Relaxed structures: PtNi3Ge4

The amount of Cu in PtNi3Ge4 was varied, by putting it in place of one Ni atom (site 2 of 3) in cells of 32 and 16 atoms. In each cell the atoms and the lattice relaxed.

PtNi3Ge4 (Pm), relaxed in r2SCAN:
{"group": "Pm", "cell": {"a": 5.406, "b": 3.519, "c": 5.935, "beta": 90.11}, "sites": [["Ge", "1a", 0.1989, 0, 0.376], ["Ge", "1a", 0.6733, 0, 0.7258], ["Ge", "1b", 0.3123, 0.5, 0.9049], ["Ge", "1b", 0.8025, 0.5, 0.2091], ["Ni", "1a", 0.5072, 0, 0.1084], ["Ni", "1a", 0.9995, 0, 0.0009], ["Ni", "1b", 0.4972, 0.5, 0.4926], ["Pt", "1b", 0.9968, 0.5, 0.6128]]}

PtNi3Ge4 (Pm), relaxed in r2SCAN+rVV10:
{"group": "Pm", "cell": {"a": 5.394, "b": 3.507, "c": 5.904, "beta": 90.12}, "sites": [["Ge", "1a", 0.1981, 0, 0.3761], ["Ge", "1a", 0.6721, 0, 0.7255], ["Ge", "1b", 0.3132, 0.5, 0.9054], ["Ge", "1b", 0.8034, 0.5, 0.2087], ["Ni", "1a", 0, 0, 0.9999], ["Ni", "1a", 0.508, 0, 0.1096], ["Ni", "1b", 0.4965, 0.5, 0.4917], ["Pt", "1b", 0.9961, 0.5, 0.6137]]}

PtNi3Ge4 (Pm), relaxed in HSE06:
{"group": "Pm", "cell": {"a": 5.434, "b": 3.496, "c": 5.89, "beta": 90.19}, "sites": [["Ge", "1a", 0.1976, 0, 0.3763], ["Ge", "1a", 0.6725, 0, 0.7241], ["Ge", "1b", 0.3124, 0.5, 0.9073], ["Ge", "1b", 0.8043, 0.5, 0.2084], ["Ni", "1a", 0.5081, 0, 0.1107], ["Ni", "1a", 0.9997, 0, 0.9989], ["Ni", "1b", 0.4965, 0.5, 0.4895], ["Pt", "1b", 0.9964, 0.5, 0.6154]]}

Cu substituting for Ni (site 2 of 3) in PtNi3Ge4 (Pm), 8.33% Cu, relaxed in r2SCAN:
32
Lattice="-5.3701 0 -5.9524 5.3853 0 -5.9363 -5.3777 -7.1172 -0.008" pbc="T T T"
Ni 0.029 0 -11.87
Ni -2.635 -3.562 -11.263
Ge -1.057 -1.778 -10.659
Ge -4.276 -3.565 -9.651
Ge 1.051 0 -9.61
Ni -2.697 -1.778 -8.964
Ni -2.695 -5.35 -8.946
Pt -5.388 -5.319 -8.253
Pt -0.01 -1.799 -8.245
Ge -1.753 -3.562 -7.584
Ge -1.731 0 -7.62
Ge 3.635 0 -7.565
Ge -3.699 -5.337 -6.501
Ge -3.694 -1.803 -6.542
Ge 1.679 -1.781 -6.493
Ni 0.007 -3.572 -5.941
Ni -5.371 -3.545 -5.949
Ni -0.017 0 -5.922
Ni -2.642 -3.555 -5.319
Cu -2.618 0 -5.283
Ni 2.728 0 -5.306
Ge -6.409 -5.291 -4.703
Ge -1.064 -5.34 -4.715
Ge -1.031 -1.826 -4.695
Ge -4.284 -3.553 -3.707
Ge 1.069 0 -3.703
Ni -2.705 -5.339 -3.019
Ni -2.703 -1.768 -3.002
Pt -5.402 -5.335 -2.322
Pt -0.024 -1.782 -2.314
Ge -1.76 -3.555 -1.64
Ge -3.702 -5.314 -0.598

Cu substituting for Ni (site 2 of 3) in PtNi3Ge4 (Pm), 8.33% Cu, relaxed in PBEsol:
32
Lattice="-5.3608 0 -5.8749 5.3801 0 -5.8627 -5.3705 -7.11 -0.0061" pbc="T T T"
Ni -2.613 -3.559 -11.095
Ge -1.036 -1.776 -10.54
Ge -4.282 -3.561 -9.515
Ge 1.042 0 -9.482
Ni -2.699 -5.342 -8.858
Ni -2.702 -1.781 -8.872
Pt -5.389 -5.317 -8.126
Pt -0.019 -1.793 -8.12
Ge -1.762 -3.56 -7.504
Ge -1.747 0 -7.539
Ge 3.611 0 -7.486
Ge -3.683 -5.331 -6.393
Ge -3.676 -1.796 -6.432
Ge 1.687 -1.779 -6.387
Ni 0.019 -3.57 -5.888
Ni -5.351 -3.541 -5.894
Ni -5.34 0 -5.881
Ni -0.006 0 -5.871
Ni -2.623 -3.551 -5.226
Cu -2.59 0 -5.184
Ni 2.742 0 -5.217
Ge -6.382 -5.285 -4.658
Ge -1.046 -5.335 -4.671
Ge -1.011 -1.825 -4.652
Ge -4.292 -3.549 -3.646
Ge 1.061 0 -3.647
Ni -2.711 -5.329 -3.003
Ni -2.709 -1.768 -2.989
Pt -5.405 -5.336 -2.269
Pt -0.034 -1.774 -2.263
Ge -1.771 -3.55 -1.635
Ge -3.686 -5.314 -0.563

Cu substituting for Ni (site 2 of 3) in PtNi3Ge4 (Pm), 8.33% Cu, relaxed in r2SCAN+rVV10:
32
Lattice="-5.3576 0 -5.9218 5.3741 0 -5.9069 -5.3659 -7.0906 -0.0074" pbc="T T T"
Ni -2.624 -3.549 -11.197
Ge -1.048 -1.77 -10.607
Ge -4.274 -3.551 -9.602
Ge 1.047 0 -9.564
Ni -2.692 -5.326 -8.908
Ni -2.694 -1.776 -8.924
Pt -5.379 -5.302 -8.205
Pt -0.013 -1.788 -8.198
Ge -1.737 0 -7.581
Ge -1.752 -3.55 -7.546
Ge 3.618 0 -7.53
Ge -3.685 -5.315 -6.466
Ge -3.679 -1.795 -6.506
Ge 1.681 -1.775 -6.459
Ni 0.01 -3.559 -5.917
Ni -5.356 -3.532 -5.925
Ni -5.342 0 -5.91
Ni -0.014 0 -5.899
Ni -2.632 -3.541 -5.283
Ni 2.728 0 -5.274
Cu -2.605 0 -5.246
Ge -6.388 -5.272 -4.68
Ge -1.056 -5.32 -4.692
Ge -1.023 -1.819 -4.673
Ge -4.282 -3.539 -3.688
Ge 1.067 0 -3.686
Ni -2.702 -5.315 -3.01
Ni -2.7 -1.764 -2.994
Pt -5.393 -5.32 -2.304
Pt -0.027 -1.77 -2.296
Ge -1.76 -3.541 -1.632
Ge -3.688 -5.295 -0.591

Cu substituting for Ni (site 2 of 3) in PtNi3Ge4 (Pm), 8.33% Cu, relaxed in HSE06:
32
Lattice="-5.4153 0 -5.8821 5.4385 0 -5.8732 -5.4269 -7.0746 -0.0044" pbc="T T T"
Ni -2.645 -3.541 -11.117
Ge -1.045 -1.766 -10.545
Ge -4.319 -3.546 -9.536
Ge 1.044 0 -9.495
Ni -2.719 -5.322 -8.869
Ni -2.722 -1.769 -8.889
Pt -5.437 -5.284 -8.135
Pt -0.01 -1.79 -8.13
Ge -1.751 0 -7.552
Ge -1.768 -3.545 -7.512
Ge 3.668 0 -7.492
Ge -3.717 -1.795 -6.458
Ge -3.728 -5.304 -6.408
Ge 1.699 -1.77 -6.403
Ni 0.011 -3.556 -5.891
Ni -5.415 -3.519 -5.896
Ni -5.394 0 -5.877
Ni -0.021 0 -5.87
Ni -2.657 -3.533 -5.239
Cu -2.623 0 -5.183
Ni 2.763 0 -5.229
Ge -1.057 -5.309 -4.667
Ge -6.445 -5.249 -4.651
Ge -1.018 -1.825 -4.647
Ge -4.33 -3.529 -3.659
Ge 1.069 0 -3.662
Ni -2.733 -5.305 -3.012
Ni -2.731 -1.753 -2.991
Pt -5.453 -5.306 -2.273
Pt -0.026 -1.769 -2.268
Ge -1.78 -3.53 -1.635
Ge -3.728 -5.28 -0.58

Cu substituting for Ni (site 2 of 3) in PtNi3Ge4 (Pm), 16.7% Cu, relaxed in r2SCAN:
16
Lattice="-5.3843 -3.562 -0.0148 5.3843 -3.562 0.0148 -0.0003 -3.562 5.9817" pbc="T T T"
Ni -5.357 -3.562 -0.005
Ni -0.042 -3.562 0.027
Cu -2.629 -3.562 0.646
Ni 2.725 -3.562 0.63
Ge -1.045 -5.393 1.259
Ge -1.045 -1.731 1.259
Ge 1.081 -3.562 2.243
Ge 1.071 -7.124 2.305
Ni -2.714 -5.351 2.957
Ni 2.671 -5.335 2.972
Pt -0.029 -8.927 3.655
Pt -0.029 -5.321 3.655
Ge -1.746 -7.124 4.306
Ge 3.622 -7.124 4.347
Ge 1.664 -8.869 5.392
Ge 1.664 -5.379 5.392

Cu substituting for Ni (site 2 of 3) in PtNi3Ge4 (Pm), 16.7% Cu, relaxed in PBEsol:
16
Lattice="-5.3818 -3.5558 -0.0128 5.3818 -3.5558 0.0128 -0.0023 -3.5558 5.8995" pbc="T T T"
Ni 2.738 -3.556 0.646
Cu -2.606 -3.556 0.674
Ge -1.027 -5.385 1.225
Ge -1.027 -1.727 1.225
Ge 1.064 -3.556 2.221
Ge 1.055 -7.112 2.281
Ni -2.724 -5.34 2.889
Ni 2.658 -5.327 2.902
Pt -0.041 -8.911 3.629
Pt -0.041 -5.313 3.629
Ge -1.768 -7.112 4.23
Ge 3.602 -7.112 4.269
Ge 1.674 -8.859 5.343
Ge 1.674 -5.364 5.343
Ni -5.346 -7.112 5.871
Ni -0.036 -7.112 5.899

Cu substituting for Ni (site 2 of 3) in PtNi3Ge4 (Pm), 16.7% Cu, relaxed in r2SCAN+rVV10:
16
Lattice="-5.3747 -3.5481 -0.014 5.3747 -3.5481 0.014 -0.001 -3.5481 5.9465" pbc="T T T"
Ni -5.344 -3.548 -0.012
Ni -0.039 -3.548 0.019
Ni 2.724 -3.548 0.635
Cu -2.618 -3.548 0.655
Ge -1.037 -5.372 1.249
Ge -1.037 -1.725 1.249
Ge 1.073 -3.548 2.23
Ge 1.063 -7.096 2.29
Ni -2.713 -5.329 2.932
Ni 2.662 -5.315 2.946
Pt -0.033 -8.892 3.641
Pt -0.033 -5.3 3.641
Ge -1.752 -7.096 4.28
Ge 3.609 -7.096 4.318
Ge 1.668 -8.837 5.363
Ge 1.668 -5.356 5.363

Cu substituting for Ni (site 2 of 3) in PtNi3Ge4 (Pm), 16.7% Cu, relaxed in HSE06:
16
Lattice="-5.451 -3.5334 -0.0116 5.451 -3.5334 0.0116 -0.0037 -3.5334 5.9113" pbc="T T T"
Ni -0.054 -3.533 0.006
Ni 2.765 -3.533 0.642
Cu -2.65 -3.533 0.681
Ge -1.038 -5.36 1.241
Ge -1.038 -1.707 1.241
Ge 1.081 -3.533 2.212
Ge 1.062 -7.067 2.289
Ni -2.755 -5.305 2.895
Ni 2.696 -5.295 2.907
Pt -0.037 -8.862 3.636
Pt -0.037 -5.272 3.636
Ge -1.781 -7.067 4.238
Ge 3.661 -7.067 4.283
Ge 1.688 -8.79 5.333
Ge 1.688 -5.344 5.333
Ni -5.415 -7.067 5.895
